Computed properties of Te4Bi3AsCl4 (Cm)

Te4Bi3AsCl4 was modelled from TeAsCl (P63mc) by replacing 75% of the As by Bi in an ordered pattern.

Method
We optimised the atoms and lattice with plane-wave HSE06+D3 in VASP, keeping the symmetry. For comparison we relaxed it with r2SCAN+D3(BJ) (our DFT code) and the machine-learned potential PET-MAD-S 1.6+D3(BJ).

Computing times, on virtual CPUs of a shared AMD EPYC server
Method | k-points | One run
HSE06+D3 (VASP) | 3×3×3 | not given
r2SCAN+D3(BJ) (our DFT code) | 7×7×7 | 4.1 min on 4 CPUs
DD-r2SCANH (our DFT code) | 4×4×4 | 2.3 min on 6 CPUs
PET-MAD-S 1.6+D3(BJ) | n/a | 1 s on 1 CPU
One run is the wall time to compute the 12-atom cell from scratch, at fixed geometry with those k-points, plus any analysis of its bands, orbitals and charges, which differs between methods. One run of DD-r2SCANH (our DFT code) leaves out the run for its permittivity. Semilocal runs correct the energies, forces and stresses of HSE06+D3 (VASP) for a coarse k-mesh, and a single run's time leaves them out.

Spin-orbit coupling is left out of the properties listed below, though the crystal holds Bi and Te. HSE06+D3 (VASP): In tests on layered crystals, this functional mostly had a layer's own lattice within 1%, but put the layers 2 to 3% too far apart. The HSE06+D3 k-mesh is coarse, which can put its gap about 0.1 eV off.

Structure
The crystal is monoclinic (Cm). Its primitive cell in POSCAR format:
Te4Bi3AsCl4
1.0
-4.144 0 0
0 7.2465 0.0272
-2.072 -3.6695 -12.9467
Cl Bi As Te
4 3 1 4
Direct
0.069 0.9323 0.8621
0.5656 0.4311 0.8687
0.3162 0.6901 0.3677
0.811 0.1828 0.378
0 0.331 0
0.5018 0.8322 0.9964
0.7575 0.9195 0.4849
0.2406 0.4183 0.5188
0.1856 0.1658 0.6289
0.6861 0.6301 0.6277
0.9333 0.7357 0.1333
0.4315 0.2329 0.137

Properties
Band gap (eV): HSE06+D3 gives 1.46, r2SCAN+D3(BJ) gives 1.05
Formation energy (eV/atom): r2SCAN+D3(BJ) gives −0.626, PET-MAD-S 1.6+D3(BJ) gives −0.647
Volume per atom (Å³): HSE06+D3 gives 32.36, r2SCAN+D3(BJ) gives 31.76, PET-MAD-S 1.6+D3(BJ) gives 31.66
Bulk modulus (GPa): PET-MAD-S 1.6+D3(BJ) gives 21

Stability
At 0 K, PET-MAD-S 1.6+D3(BJ) finds no imaginary vibration in a supercell of 24 atoms. Its HSE06+D3 energy of mixing from TeAsCl and TeBiCl in the P63mc structure is +6 meV/atom.